Relaxed structures: CsHgBr3

In CsHgBr3, every Cs atom was replaced by K, Rb or Tl. Each began in the structure of CsHgBr3, and the atoms and the lattice relaxed within its symmetry.

CsHgBr3 (Pm-3m), unstable to distortion according to a learned potential, relaxed in optB88-vdW (SIESTA):
{"group": "Pm-3m", "cell": {"a": 5.609}, "sites": [["Br", "3c", 0, 0.5, 0.5], ["Cs", "1a", 0, 0, 0], ["Hg", "1b", 0.5, 0.5, 0.5]]}

KHgBr3 (Pm-3m), unstable to distortion according to a learned potential, relaxed in optB88-vdW (SIESTA):
{"group": "Pm-3m", "cell": {"a": 5.57}, "sites": [["Br", "3c", 0, 0.5, 0.5], ["Hg", "1b", 0.5, 0.5, 0.5], ["K", "1a", 0, 0, 0]]}

RbHgBr3 (Pm-3m), unstable to distortion according to a learned potential, relaxed in r2SCAN (VASP):
{"group": "Pm-3m", "cell": {"a": 5.577}, "sites": [["Br", "3c", 0, 0.5, 0.5], ["Hg", "1b", 0.5, 0.5, 0.5], ["Rb", "1a", 0, 0, 0]]}

RbHgBr3 (Pm-3m), unstable to distortion according to a learned potential, relaxed in PBEsol (Quantum ESPRESSO):
{"group": "Pm-3m", "cell": {"a": 5.517}, "sites": [["Br", "3c", 0, 0.5, 0.5], ["Hg", "1b", 0.5, 0.5, 0.5], ["Rb", "1a", 0, 0, 0]]}

RbHgBr3 (Pm-3m), unstable to distortion according to a learned potential, relaxed in optB88-vdW (SIESTA):
{"group": "Pm-3m", "cell": {"a": 5.584}, "sites": [["Br", "3c", 0, 0.5, 0.5], ["Hg", "1b", 0.5, 0.5, 0.5], ["Rb", "1a", 0, 0, 0]]}

TlHgBr3 (Pm-3m), unstable to distortion according to a learned potential, relaxed in r2SCAN (VASP):
{"group": "Pm-3m", "cell": {"a": 5.533}, "sites": [["Br", "3c", 0, 0.5, 0.5], ["Hg", "1b", 0.5, 0.5, 0.5], ["Tl", "1a", 0, 0, 0]]}

TlHgBr3 (Pm-3m), unstable to distortion according to a learned potential, relaxed in PBEsol (Quantum ESPRESSO):
{"group": "Pm-3m", "cell": {"a": 5.461}, "sites": [["Br", "3c", 0, 0.5, 0.5], ["Hg", "1b", 0.5, 0.5, 0.5], ["Tl", "1a", 0, 0, 0]]}

TlHgBr3 (Pm-3m), unstable to distortion according to a learned potential, relaxed in optB88-vdW (SIESTA):
{"group": "Pm-3m", "cell": {"a": 5.555}, "sites": [["Br", "3c", 0, 0.5, 0.5], ["Hg", "1b", 0.5, 0.5, 0.5], ["Tl", "1a", 0, 0, 0]]}

RbHgBr3 (Pm-3m), held on the lattice of CsHgBr3, relaxed in r2SCAN (VASP):
{"group": "Pm-3m", "cell": {"a": 5.609}, "sites": [["Br", "3c", 0, 0.5, 0.5], ["Hg", "1b", 0.5, 0.5, 0.5], ["Rb", "1a", 0, 0, 0]]}

RbHgBr3 (Pm-3m), held on the lattice of CsHgBr3, relaxed in PBEsol (Quantum ESPRESSO):
{"group": "Pm-3m", "cell": {"a": 5.538}, "sites": [["Br", "3c", 0, 0.5, 0.5], ["Hg", "1b", 0.5, 0.5, 0.5], ["Rb", "1a", 0, 0, 0]]}

RbHgBr3 (Pm-3m), held on the lattice of CsHgBr3, relaxed in optB88-vdW (SIESTA):
{"group": "Pm-3m", "cell": {"a": 5.609}, "sites": [["Br", "3c", 0, 0.5, 0.5], ["Hg", "1b", 0.5, 0.5, 0.5], ["Rb", "1a", 0, 0, 0]]}
